Relaxed structures: LiCl

One point defect at a time was put into LiCl: Cl vacancy; Li interstitial. The perfect cell has 54 atoms. Its lattice was held, and the atoms relaxed.

A neutral Cl vacancy in LiCl (Fm-3m), 54-atom cell, spin-polarized, relaxed in PBE (GPAW):
{"group": "Fm-3m", "cell": {"a": 15.425}, "sites": [["Cl", "24e", 0, 0, 0.1668], ["Cl", "32f", 0.1667, 0.1667, 0.1667], ["Cl", "48i", 0, 0.1659, 0.3341], ["Li", "4a", 0, 0, 0], ["Li", "24e", 0, 0, 0.3349], ["Li", "32f", 0.1664, 0.1664, 0.3336], ["Li", "48h", 0, 0.1665, 0.1665]]}

A neutral Li interstitial in LiCl (Fm-3m), 54-atom cell, relaxed in PBE (GPAW):
{"group": "F-43m", "cell": {"a": 15.425}, "sites": [["Cl", "4d", 0.25, 0.25, 0.75], ["Cl", "16e", 0.0832, 0.0832, 0.4168], ["Cl", "16e", 0.0849, 0.0849, 0.0849], ["Cl", "24g", 0.0831, 0.25, 0.25], ["Cl", "48h", 0.0836, 0.0836, 0.7475], ["Li", "4a", 0, 0, 0], ["Li", "4c", 0.25, 0.25, 0.25], ["Li", "16e", 0.0822, 0.0822, 0.5822], ["Li", "16e", 0.1001, 0.1001, 0.8999], ["Li", "24g", 0.0826, 0.25, 0.75], ["Li", "48h", 0.0842, 0.0842, 0.2514]]}
